ScSeO3Cl (P21/m)

ScSeO3Cl was modelled from ScSeO3F (P-1) by replacing F by Cl.

How was it computed?
r2SCAN: meta-GGA DFT (our DFT code), gave the structure
HSE06: hybrid DFT (our DFT code), at the r2SCAN geometry
PBEsol: plane-wave DFT (our DFT code), relaxed for itself

Computing times, on virtual CPUs of a shared Intel Xeon server
Method | k-points | One run
r2SCAN (our DFT code) | 7×4×4 | 2.2 min on 1 CPU
PBEsol (our DFT code) | 7×4×4 | 2.4 min on 1 CPU
MVS (VASP) | 7×4×4 | not given
HSE06 (our DFT code) | 4×3×2 | 2.4 min on 1 CPU
DD-r2SCANH (our DFT code) | 4×3×2 | 3.4 min on 1 CPU
HSE06+BSE (VASP) | 5×4×3 | not given
One run is the wall time to compute the 12-atom cell from scratch, at fixed geometry with those k-points, plus any analysis of its bands, orbitals and charges, which differs between methods. One run of DD-r2SCANH (our DFT code) leaves out the run for its permittivity. The time of a method with +BSE in its name includes its semilocal bands and screening, but not the run whose gap it borrows.

The cell's proportions changed by 26% as it relaxed.

Where are the atoms?
{"space_group": "P21/m (No. 11)", "abc_angstrom": [5.073, 6.612, 6.265], "angles": [90, 95.97, 90], "sites": [["O", "4f", 0.0429, 0.0689, 0.1764], ["O", "2e", 0.0651, 0.75, 0.4636], ["Cl", "2e", 0.5271, 0.75, 0.1352], ["Sc", "2e", 0.0291, 0.75, 0.1245], ["Se", "2e", 0.1601, 0.25, 0.3603]]}

Sc has 2 Cl at 2.52 to 2.55 and 5 O at 2.11 to 2.23 Å; Se has 3 O at 1.67 to 1.72 Å.

What does the calculation predict?
Property | r2SCAN | HSE06 | PBEsol
Band gap (eV) | 4.42 | 5.63 | 3.95
Formation energy (eV/atom) | −2.072 | n/a | −1.956
Volume per atom (Å³) | 17.42 | n/a | 17.16
Mean static permittivity | 10.1 | n/a | 11.0
Bulk modulus (GPa) | n/a | n/a | 59
Harmonic-mean electron mass (m_e) | 1.631 | n/a | n/a

In r2SCAN the gap is indirect; the valence edge is mainly O p and Cl p; the conduction edge is mainly Sc d. Excitons were added by the Bethe-Salpeter equation (HSE06+BSE, in VASP), on PBEsol bands moved rigidly to the gap of HSE06. In tests, such excitons' binding energies lay up to 35% above those of published calculations. The ions are held still. In a polar crystal their screening weakens the real binding, at times severalfold if it is well under 1 eV. The equation's k-mesh and limited bands can put its refractive index 5% off, or 10% near the absorption edge. HSE06's gap is often 1 to 3 eV too narrow in a wide-gap crystal, and about 1 eV in a thin film, which puts the excitons too low by as much, and an index up to 15% too high. In HSE06+BSE, the lowest direct exciton's binding energy is 1.19 eV, the lowest bright exciton's energy is 4.60 eV and the mean refractive index at 589 nm is 2.04. The binding energy counts from the smallest direct gap, and that exciton is bright.

What is known of its stability?
At 0 K, r2SCAN finds no imaginary vibration at the zone centre.